Relaxed structures: Zn7SSe6

In Zn7SSe6, every Zn atom was replaced by Mg, Cd or Hg. Each began in the structure of Zn7SSe6, and the atoms and the lattice relaxed within its symmetry.

Cd7SSe6 (Imm2), relaxed in PBEsol (VASP):
{"group": "Imm2", "cell": {"a": 4.285, "b": 29.979, "c": 6.043}, "sites": [["Cd", "2a", 0, 0, 0.9806], ["Cd", "4d", 0, 0.1422, 0.0035], ["Cd", "4d", 0, 0.2868, 0.0034], ["Cd", "4d", 0, 0.4318, 0.0028], ["S", "2b", 0, 0.5, 0.2509], ["Se", "4d", 0, 0.0695, 0.2489], ["Se", "4d", 0, 0.2143, 0.2507], ["Se", "4d", 0, 0.3591, 0.2499]]}
